Relaxed structures: Mg4Zn3O7

The amount of Ag in Mg4Zn3O7 was varied, by putting it in place of one Zn atom (site 2 of 2) in cells of 70 and 28 atoms. In each cell the atoms and the lattice relaxed.

Mg4Zn3O7 (I4/mmm), relaxed in r2SCAN+D3(BJ)-ATM:
{"group": "I4/mmm", "cell": {"a": 2.984, "c": 29.588}, "sites": [["Mg", "4e", 0, 0, 0.1436], ["Mg", "4e", 0, 0, 0.2852], ["O", "2b", 0, 0, 0.5], ["O", "4e", 0, 0, 0.0727], ["O", "4e", 0, 0, 0.2146], ["O", "4e", 0, 0, 0.3556], ["Zn", "2a", 0, 0, 0], ["Zn", "4e", 0, 0, 0.4277]]}

Mg4Zn3O7 (I4/mmm), relaxed in HSE06:
{"group": "I4/mmm", "cell": {"a": 2.993, "c": 29.685}, "sites": [["Mg", "4e", 0, 0, 0.1438], ["Mg", "4e", 0, 0, 0.2851], ["O", "2b", 0, 0, 0.5], ["O", "4e", 0, 0, 0.0729], ["O", "4e", 0, 0, 0.2147], ["O", "4e", 0, 0, 0.3555], ["Zn", "2a", 0, 0, 0], ["Zn", "4e", 0, 0, 0.4275]]}

Mg4Zn3O7 (I4/mmm), relaxed in HISS:
{"group": "I4/mmm", "cell": {"a": 2.979, "c": 29.556}, "sites": [["Mg", "4e", 0, 0, 0.1437], ["Mg", "4e", 0, 0, 0.2852], ["O", "2b", 0, 0, 0.5], ["O", "4e", 0, 0, 0.0727], ["O", "4e", 0, 0, 0.2146], ["O", "4e", 0, 0, 0.3557], ["Zn", "2a", 0, 0, 0], ["Zn", "4e", 0, 0, 0.4276]]}

Ag substituting for Zn (site 2 of 2) in Mg4Zn3O7 (I4/mmm), 6.67% Ag, spin-polarized, relaxed in r2SCAN:
{"group": "I4/m", "cell": {"a": 6.683, "c": 30.011}, "sites": [["Ag", "2a", 0, 0, 0], ["Mg", "4e", 0, 0, 0.146], ["Mg", "4e", 0, 0, 0.285], ["Mg", "16i", 0.1003, 0.6992, 0.2152], ["Mg", "16i", 0.1004, 0.7002, 0.3555], ["O", "2b", 0, 0, 0.5], ["O", "4e", 0, 0, 0.0794], ["O", "4e", 0, 0, 0.2151], ["O", "4e", 0, 0, 0.3553], ["O", "8h", 0.1053, 0.6872, 0], ["O", "16i", 0.1003, 0.7003, 0.285], ["O", "16i", 0.1008, 0.6979, 0.1456], ["O", "16i", 0.1015, 0.6998, 0.4267], ["Zn", "4e", 0, 0, 0.4271], ["Zn", "8h", 0.1029, 0.7021, 0.5], ["Zn", "16i", 0.0989, 0.7013, 0.074]]}

Ag substituting for Zn (site 2 of 2) in Mg4Zn3O7 (I4/mmm), 6.67% Ag, spin-polarized, relaxed in PBEsol:
{"group": "I4/m", "cell": {"a": 6.691, "c": 30.007}, "sites": [["Ag", "2a", 0, 0, 0], ["Mg", "4e", 0, 0, 0.1457], ["Mg", "4e", 0, 0, 0.2851], ["Mg", "16i", 0.1004, 0.6992, 0.2151], ["Mg", "16i", 0.1004, 0.7001, 0.356], ["O", "2b", 0, 0, 0.5], ["O", "4e", 0, 0, 0.079], ["O", "4e", 0, 0, 0.215], ["O", "4e", 0, 0, 0.3556], ["O", "8h", 0.1057, 0.6861, 0], ["O", "16i", 0.1003, 0.7003, 0.2851], ["O", "16i", 0.1007, 0.6979, 0.1453], ["O", "16i", 0.1017, 0.6999, 0.4272], ["Zn", "4e", 0, 0, 0.4274], ["Zn", "8h", 0.1036, 0.702, 0.5], ["Zn", "16i", 0.0987, 0.7015, 0.0737]]}

Ag substituting for Zn (site 2 of 2) in Mg4Zn3O7 (I4/mmm), 6.67% Ag, spin-polarized, relaxed in r2SCAN+D3(BJ)-ATM:
{"group": "I4/m", "cell": {"a": 6.666, "c": 29.924}, "sites": [["Ag", "2a", 0, 0, 0], ["Mg", "4e", 0, 0, 0.146], ["Mg", "4e", 0, 0, 0.285], ["Mg", "16i", 0.1003, 0.6992, 0.2152], ["Mg", "16i", 0.1004, 0.7002, 0.3555], ["O", "2b", 0, 0, 0.5], ["O", "4e", 0, 0, 0.0794], ["O", "4e", 0, 0, 0.2151], ["O", "4e", 0, 0, 0.3552], ["O", "8h", 0.1052, 0.6872, 0], ["O", "16i", 0.1003, 0.7003, 0.285], ["O", "16i", 0.1007, 0.6979, 0.1456], ["O", "16i", 0.1015, 0.6998, 0.4267], ["Zn", "4e", 0, 0, 0.4271], ["Zn", "8h", 0.1031, 0.7021, 0.5], ["Zn", "16i", 0.0989, 0.7013, 0.0741]]}

Ag substituting for Zn (site 2 of 2) in Mg4Zn3O7 (I4/mmm), 6.67% Ag, spin-polarized, relaxed in HISS:
{"group": "I4/m", "cell": {"a": 6.654, "c": 29.91}, "sites": [["Ag", "2a", 0, 0, 0], ["Mg", "4e", 0, 0, 0.146], ["Mg", "4e", 0, 0, 0.285], ["Mg", "16i", 0.1003, 0.7002, 0.3554], ["Mg", "16i", 0.1003, 0.6992, 0.2152], ["O", "2b", 0, 0, 0.5], ["O", "4e", 0, 0, 0.0795], ["O", "4e", 0, 0, 0.2151], ["O", "4e", 0, 0, 0.3553], ["O", "8h", 0.1032, 0.6925, 0], ["O", "16i", 0.1003, 0.7003, 0.285], ["O", "16i", 0.1008, 0.6978, 0.1456], ["O", "16i", 0.101, 0.6998, 0.4268], ["Zn", "4e", 0, 0, 0.427], ["Zn", "8h", 0.1005, 0.7017, 0.5], ["Zn", "16i", 0.0991, 0.7013, 0.0743]]}

Ag substituting for Zn (site 2 of 2) in Mg4Zn3O7 (I4/mmm), 16.7% Ag, relaxed in r2SCAN:
28
Lattice="-2.9912 2.9912 0 -2.9913 -2.9913 0 1.4956 1.4956 15.2101" pbc="T T T"
O -1.496 -1.496 0
Zn -2.991 0 0
Ag 0 0 0
O -1.496 1.496 0
O -2.991 0 2.233
Zn -1.496 -1.496 2.31
Zn -1.496 1.496 2.31
O 0 0 2.437
Mg -2.991 0 4.435
O -1.496 -1.496 4.466
Mg 0 0 4.466
O -1.496 1.496 4.467
Mg -1.496 -1.496 6.559
O -2.991 0 6.552
O 0 0 6.561
Mg -1.496 1.496 6.561
O -1.496 -1.496 8.649
Mg -2.991 0 8.649
Mg 0 0 8.651
O -1.496 1.496 8.658
Mg -1.496 -1.496 10.744
O -2.991 0 10.743
O 0 0 10.744
Mg -1.496 1.496 10.775
O -1.496 -1.496 12.774
Zn -2.991 0 12.9
Zn 0 0 12.9
O -1.496 1.496 12.977

Ag substituting for Zn (site 2 of 2) in Mg4Zn3O7 (I4/mmm), 16.7% Ag, relaxed in PBEsol:
28
Lattice="-2.9957 2.9957 0 -2.9958 -2.9958 0 1.4979 1.4979 15.1789" pbc="T T T"
O -1.498 -1.498 0
Zn -2.996 0 0
Ag 0 0 0
O -1.498 1.498 0
O -2.996 0 2.211
Zn -1.498 -1.498 2.285
Zn -1.498 1.498 2.286
O 0 0 2.41
O -1.498 -1.498 4.442
Mg -2.996 0 4.406
Mg 0 0 4.443
O -1.498 1.498 4.443
Mg -1.498 -1.498 6.54
O -2.996 0 6.533
O 0 0 6.542
Mg -1.498 1.498 6.542
O -1.498 -1.498 8.637
Mg -2.996 0 8.636
Mg 0 0 8.639
O -1.498 1.498 8.646
Mg -1.498 -1.498 10.736
O -2.996 0 10.736
O 0 0 10.737
Mg -1.498 1.498 10.773
O -1.498 -1.498 12.769
Zn -2.996 0 12.893
Zn 0 0 12.893
O -1.498 1.498 12.968

Ag substituting for Zn (site 2 of 2) in Mg4Zn3O7 (I4/mmm), 16.7% Ag, relaxed in r2SCAN+D3(BJ)-ATM:
28
Lattice="-2.9842 2.9842 0 -2.9843 -2.9843 0 1.4921 1.4921 15.1557" pbc="T T T"
O -1.492 -1.492 0
Zn -2.984 0 0
Ag 0 0 0
O -1.492 1.492 0
O -2.984 0 2.223
Zn -1.492 -1.492 2.3
Zn -1.492 1.492 2.3
O 0 0 2.426
O -1.492 -1.492 4.449
Mg -2.984 0 4.417
O -1.492 1.492 4.45
Mg 0 0 4.451
Mg -1.492 -1.492 6.535
O -2.984 0 6.528
O 0 0 6.537
Mg -1.492 1.492 6.537
O -1.492 -1.492 8.619
Mg -2.984 0 8.619
Mg 0 0 8.621
O -1.492 1.492 8.628
Mg -1.492 -1.492 10.705
O -2.984 0 10.706
O 0 0 10.706
Mg -1.492 1.492 10.739
O -1.492 -1.492 12.73
Zn -2.984 0 12.856
Zn 0 0 12.856
O -1.492 1.492 12.933

Ag substituting for Zn (site 2 of 2) in Mg4Zn3O7 (I4/mmm), 16.7% Ag, relaxed in HSE06:
28
Lattice="-2.9856 2.9856 0 -2.9947 -2.9947 0 1.4973 1.4973 15.2361" pbc="T T T"
O -1.497 -1.497 0
Zn -2.99 -0.005 0
Ag 0 0 0
O -1.493 1.493 0
O -2.99 -0.005 2.246
Zn -1.497 -1.497 2.324
Zn -1.493 1.493 2.332
O 0 0 2.449
O -1.497 -1.497 4.482
Mg -2.99 -0.005 4.454
Mg 0 0 4.481
O -1.493 1.493 4.483
Mg -1.497 -1.497 6.573
O -2.99 -0.005 6.566
O 0 0 6.574
Mg -1.493 1.493 6.575
O -1.497 -1.497 8.662
Mg -2.99 -0.005 8.661
Mg 0 0 8.663
O -1.493 1.493 8.67
Mg -1.497 -1.497 10.755
O -2.99 -0.005 10.753
O 0 0 10.754
Mg -1.493 1.493 10.782
O -1.497 -1.497 12.787
Zn -2.99 -0.005 12.905
Zn 0 0 12.912
O -1.493 1.493 12.991
